Relaxed structures: BiTeCl

One point defect at a time was put into strained BiTeCl: Cl vacancy; Te vacancy; Cl interstitial. The perfect cell has 24 atoms. Its lattice was held, and the atoms relaxed.

BiTeCl (P63mc), under +1.6% of biaxial strain in the (0001) plane (on the ordered crystal's own axes), relaxed in PBE+D3(BJ) (VASP):
{"group": "P6_3mc", "cell": {"a": 4.31, "c": 12.226}, "sites": [["Bi", "2b", "1/3", "2/3", 0.1371], ["Cl", "2a", 0, 0, 0.0023], ["Te", "2b", "1/3", "2/3", 0.7787]]}

BiTeCl (P63mc), under +1.6% of biaxial strain in the (0001) plane (on the ordered crystal's own axes), relaxed in r2SCAN+D4 (VASP):
{"group": "P6_3mc", "cell": {"a": 4.31, "c": 12.551}, "sites": [["Bi", "2b", "1/3", "2/3", 0.1368], ["Cl", "2a", 0, 0, 0.0071], ["Te", "2b", "1/3", "2/3", 0.7742]]}

BiTeCl (P63mc), under +1.6% of biaxial strain in the (0001) plane (on the ordered crystal's own axes), relaxed in PBE+D4 (CP2K):
{"group": "P6_3mc", "cell": {"a": 4.31, "c": 12.215}, "sites": [["Bi", "2b", "1/3", "2/3", 0.1371], ["Cl", "2a", 0, 0, 0.0007], ["Te", "2b", "1/3", "2/3", 0.7803]]}

A neutral Cl vacancy in BiTeCl (P63mc), under +1.6% of biaxial strain in the (0001) plane (on the ordered crystal's own axes), 24-atom cell, spin-polarized, relaxed in PBE+D3(BJ) (VASP):
{"group": "P3m1", "cell": {"a": 8.619, "c": 12.226}, "sites": [["Bi", "1b", "1/3", "2/3", 0.3566], ["Bi", "1c", "2/3", "1/3", 0.864], ["Bi", "3d", 0.1581, 0.3162, 0.867], ["Bi", "3d", 0.3327, 0.1664, 0.3618], ["Cl", "1a", 0, 0, 0.4963], ["Cl", "3d", 0.0098, 0.5049, 0.4947], ["Cl", "3d", 0.5028, 0.0056, 0.9976], ["Te", "1b", "1/3", "2/3", 0.7407], ["Te", "1c", "2/3", "1/3", 0.2209], ["Te", "3d", 0.1636, 0.3272, 0.2174], ["Te", "3d", 0.3317, 0.1659, 0.7212]]}

A neutral Cl vacancy in BiTeCl (P63mc), under +1.6% of biaxial strain in the (0001) plane (on the ordered crystal's own axes), 24-atom cell, spin-polarized, relaxed in r2SCAN+D4 (VASP):
{"group": "P3m1", "cell": {"a": 8.619, "c": 12.551}, "sites": [["Bi", "1a", 0, 0, 0.8646], ["Bi", "1c", "2/3", "1/3", 0.3584], ["Bi", "3d", 0.0184, 0.5092, 0.8665], ["Bi", "3d", 0.167, 0.334, 0.3616], ["Cl", "1b", "1/3", "2/3", 0.4908], ["Cl", "3d", 0.3248, 0.1624, 0.9927], ["Cl", "3d", 0.3418, 0.1709, 0.4899], ["Te", "1a", 0, 0, 0.225], ["Te", "1c", "2/3", "1/3", 0.7439], ["Te", "3d", 0.0044, 0.5022, 0.2223], ["Te", "3d", 0.1679, 0.3358, 0.7252]]}

A neutral Cl vacancy in BiTeCl (P63mc), under +1.6% of biaxial strain in the (0001) plane (on the ordered crystal's own axes), 24-atom cell, spin-polarized, relaxed in PBE+D4 (CP2K):
{"group": "P3m1", "cell": {"a": 8.619, "c": 12.215}, "sites": [["Bi", "1b", "1/3", "2/3", 0.3577], ["Bi", "1c", "2/3", "1/3", 0.8633], ["Bi", "3d", 0.1585, 0.3169, 0.8667], ["Bi", "3d", 0.333, 0.1665, 0.3623], ["Cl", "1a", 0, 0, 0.4982], ["Cl", "3d", 0.0091, 0.5046, 0.497], ["Cl", "3d", 0.5023, 0.0047, 0.999], ["Te", "1b", "1/3", "2/3", 0.7369], ["Te", "1c", "2/3", "1/3", 0.2194], ["Te", "3d", 0.164, 0.328, 0.2165], ["Te", "3d", 0.332, 0.166, 0.7192]]}

A neutral Te vacancy in BiTeCl (P63mc), under +1.6% of biaxial strain in the (0001) plane (on the ordered crystal's own axes), 24-atom cell, relaxed in PBE+D3(BJ) (VASP):
23
Lattice="-4.3096 7.4645 0 -4.3096 -7.4645 0 0 0 12.2256" pbc="T T T"
Cl -2.17 3.587 0.014
Te -4.269 -4.95 2.763
Te -6.479 -1.219 2.778
Te -2.17 -1.239 2.758
Te -4.38 2.514 2.763
Bi -4.312 -2.469 4.499
Bi -6.479 1.263 4.541
Bi -2.17 1.263 4.468
Bi -4.337 4.996 4.499
Cl -2.17 3.691 6.114
Cl -2.17 -3.716 6.156
Cl -4.226 0.052 6.153
Cl -0.113 0.052 6.153
Te -4.418 -2.533 8.821
Te -4.231 4.931 8.821
Te -6.479 1.267 8.884
Bi -4.673 -5.085 10.403
Bi -3.976 2.38 10.403
Bi -2.17 -1.385 10.501
Bi -6.479 -1.169 10.568
Cl -2.17 -3.419 12.073
Cl -4.215 0.001 12.174
Cl -0.125 0.001 12.174

A neutral Te vacancy in BiTeCl (P63mc), under +1.6% of biaxial strain in the (0001) plane (on the ordered crystal's own axes), 24-atom cell, relaxed in r2SCAN+D4 (VASP):
23
Lattice="-4.3096 7.4645 0 -4.3096 -7.4645 0 0 0 12.5512" pbc="T T T"
Te -4.28 -4.952 2.894
Te -6.479 -1.224 2.908
Te -2.17 -1.238 2.894
Te -4.37 2.513 2.894
Bi -4.313 -2.472 4.624
Bi -2.17 1.26 4.603
Bi -4.336 4.993 4.624
Bi -6.479 1.266 4.652
Cl -2.17 3.693 6.229
Cl -2.17 -3.721 6.26
Cl -4.235 0.048 6.256
Cl -0.105 0.048 6.256
Te -4.419 -2.538 9.112
Te -4.23 4.927 9.112
Te -6.479 1.27 9.176
Bi -4.694 -5.078 10.683
Bi -3.955 2.387 10.683
Bi -2.17 -1.389 10.793
Bi -6.479 -1.155 10.836
Cl -2.17 -3.357 12.386
Cl -4.195 -0.011 12.433
Cl -0.145 -0.011 12.433
Cl -2.17 3.554 12.513

A neutral Te vacancy in BiTeCl (P63mc), under +1.6% of biaxial strain in the (0001) plane (on the ordered crystal's own axes), 24-atom cell, relaxed in PBE+D4 (CP2K):
23
Lattice="-4.3096 7.4645 0 -4.3096 -7.4645 0 0 0 12.2153" pbc="T T T"
Cl -2.17 3.626 0.033
Te -4.279 -4.956 2.733
Te -6.479 -1.226 2.746
Te -2.17 -1.244 2.735
Te -4.37 2.509 2.733
Bi -4.316 -2.475 4.492
Bi -6.479 1.257 4.523
Bi -2.17 1.257 4.466
Bi -4.333 4.989 4.492
Cl -2.17 3.684 6.135
Cl -2.17 -3.72 6.162
Cl -4.239 0.045 6.16
Cl -0.1 0.045 6.16
Te -4.407 -2.525 8.795
Te -6.479 1.258 8.848
Te -4.242 4.939 8.795
Bi -4.635 -5.075 10.417
Bi -4.015 2.39 10.417
Bi -2.17 -1.343 10.488
Bi -6.479 -1.186 10.563
Cl -2.17 -3.431 12.068
Cl -4.221 -0.003 12.194
Cl -0.118 -0.003 12.194

A neutral Cl interstitial in BiTeCl (P63mc), under +1.6% of biaxial strain in the (0001) plane (on the ordered crystal's own axes), 24-atom cell, spin-polarized, relaxed in PBE+D3(BJ) (VASP):
{"group": "P3m1", "cell": {"a": 8.619, "c": 12.226}, "sites": [["Bi", "1a", 0, 0, 0.8731], ["Bi", "1c", "2/3", "1/3", 0.3207], ["Bi", "3d", 0.1618, 0.3235, 0.3803], ["Bi", "3d", 0.5009, 0.0017, 0.8702], ["Cl", "1a", 0, 0, 0.5319], ["Cl", "1b", "1/3", "2/3", 0.5086], ["Cl", "1b", "1/3", "2/3", 0.9983], ["Cl", "3d", 0.3377, 0.1689, 0.0074], ["Cl", "3d", 0.4048, 0.2024, 0.4783], ["Te", "1a", 0, 0, 0.2286], ["Te", "1c", "2/3", "1/3", 0.7277], ["Te", "3d", 0.0404, 0.5202, 0.2254], ["Te", "3d", 0.1657, 0.3314, 0.7303]]}

A neutral Cl interstitial in BiTeCl (P63mc), under +1.6% of biaxial strain in the (0001) plane (on the ordered crystal's own axes), 24-atom cell, spin-polarized, relaxed in r2SCAN+D4 (VASP):
{"group": "P3m1", "cell": {"a": 8.619, "c": 12.551}, "sites": [["Bi", "1a", 0, 0, 0.8712], ["Bi", "1c", "2/3", "1/3", 0.3247], ["Bi", "3d", 0.1615, 0.3231, 0.3799], ["Bi", "3d", 0.5005, 0.001, 0.8709], ["Cl", "1a", 0, 0, 0.5284], ["Cl", "1b", "1/3", "2/3", 0.5031], ["Cl", "1b", "1/3", "2/3", 0.9959], ["Cl", "3d", 0.3361, 0.168, 0.002], ["Cl", "3d", 0.4052, 0.2026, 0.4751], ["Te", "1a", 0, 0, 0.2326], ["Te", "1c", "2/3", "1/3", 0.733], ["Te", "3d", 0.0384, 0.5192, 0.2299], ["Te", "3d", 0.1664, 0.3328, 0.7341]]}

A neutral Cl interstitial in BiTeCl (P63mc), under +1.6% of biaxial strain in the (0001) plane (on the ordered crystal's own axes), 24-atom cell, spin-polarized, relaxed in PBE+D4 (CP2K):
{"group": "P3m1", "cell": {"a": 8.619, "c": 12.215}, "sites": [["Bi", "1a", 0, 0, 0.8728], ["Bi", "1c", "2/3", "1/3", 0.3256], ["Bi", "3d", 0.1625, 0.3249, 0.3783], ["Bi", "3d", 0.5007, 0.0014, 0.8702], ["Cl", "1a", 0, 0, 0.5326], ["Cl", "1b", "1/3", "2/3", 0.0005], ["Cl", "1b", "1/3", "2/3", 0.5089], ["Cl", "3d", 0.337, 0.1685, 0.0087], ["Cl", "3d", 0.4027, 0.2013, 0.4821], ["Te", "1a", 0, 0, 0.2262], ["Te", "1c", "2/3", "1/3", 0.7264], ["Te", "3d", 0.0355, 0.5177, 0.2227], ["Te", "3d", 0.1659, 0.3318, 0.7285]]}
